Relaxed structures: RuNiAl2

Biaxial strain was applied to RuNiAl2 in the (100) plane. Positive strain is tensile. Indices refer to the conventional cell of the ordered crystal (P4/mmm). On the cubic axes of the simpler crystal in which Ru and Ni aren't told apart, (100) is of the type {110}. The atoms and the rest of the lattice relaxed, so that the only stress is the imposed one.

RuNiAl2 (P4/mmm), +1% biaxial strain in the (100) plane, relaxed in r2SCAN (VASP):
{"group": "Pmmm", "cell": {"a": 3.042, "b": 4.048, "c": 4.115}, "sites": [["Al", "1d", 0.5, 0, 0.5], ["Al", "1f", 0.5, 0.5, 0], ["Ni", "1g", 0, 0.5, 0.5], ["Ru", "1a", 0, 0, 0]]}

RuNiAl2 (P4/mmm), +1% biaxial strain in the (100) plane, relaxed in PBEsol (VASP):
{"group": "Pmmm", "cell": {"a": 3.036, "b": 4.045, "c": 4.112}, "sites": [["Al", "1d", 0.5, 0, 0.5], ["Al", "1f", 0.5, 0.5, 0], ["Ni", "1g", 0, 0.5, 0.5], ["Ru", "1a", 0, 0, 0]]}

RuNiAl2 (P4/mmm), +2% biaxial strain in the (100) plane, relaxed in r2SCAN (VASP):
{"group": "Pmmm", "cell": {"a": 3.072, "b": 4.022, "c": 4.155}, "sites": [["Al", "1d", 0.5, 0, 0.5], ["Al", "1f", 0.5, 0.5, 0], ["Ni", "1g", 0, 0.5, 0.5], ["Ru", "1a", 0, 0, 0]]}

RuNiAl2 (P4/mmm), +2% biaxial strain in the (100) plane, relaxed in PBEsol (VASP):
{"group": "Pmmm", "cell": {"a": 3.067, "b": 4.018, "c": 4.153}, "sites": [["Al", "1d", 0.5, 0, 0.5], ["Al", "1f", 0.5, 0.5, 0], ["Ni", "1g", 0, 0.5, 0.5], ["Ru", "1a", 0, 0, 0]]}

RuNiAl2 (P4/mmm), +3% biaxial strain in the (100) plane, relaxed in r2SCAN (VASP):
{"group": "Pmmm", "cell": {"a": 3.102, "b": 3.996, "c": 4.196}, "sites": [["Al", "1d", 0.5, 0, 0.5], ["Al", "1f", 0.5, 0.5, 0], ["Ni", "1g", 0, 0.5, 0.5], ["Ru", "1a", 0, 0, 0]]}

RuNiAl2 (P4/mmm), +3% biaxial strain in the (100) plane, relaxed in PBEsol (VASP):
{"group": "Pmmm", "cell": {"a": 3.097, "b": 3.991, "c": 4.193}, "sites": [["Al", "1d", 0.5, 0, 0.5], ["Al", "1f", 0.5, 0.5, 0], ["Ni", "1g", 0, 0.5, 0.5], ["Ru", "1a", 0, 0, 0]]}

RuNiAl2 (P4/mmm), +3% biaxial strain in the (100) plane, other dimensions held, relaxed in r2SCAN (VASP):
{"group": "Pmmm", "cell": {"a": 3.102, "b": 4.074, "c": 4.196}, "sites": [["Al", "1d", 0.5, 0, 0.5], ["Al", "1f", 0.5, 0.5, 0], ["Ni", "1g", 0, 0.5, 0.5], ["Ru", "1a", 0, 0, 0]]}

RuNiAl2 (P4/mmm), +3% biaxial strain in the (100) plane, other dimensions held, relaxed in PBEsol (VASP):
{"group": "Pmmm", "cell": {"a": 3.097, "b": 4.071, "c": 4.193}, "sites": [["Al", "1d", 0.5, 0, 0.5], ["Al", "1f", 0.5, 0.5, 0], ["Ni", "1g", 0, 0.5, 0.5], ["Ru", "1a", 0, 0, 0]]}
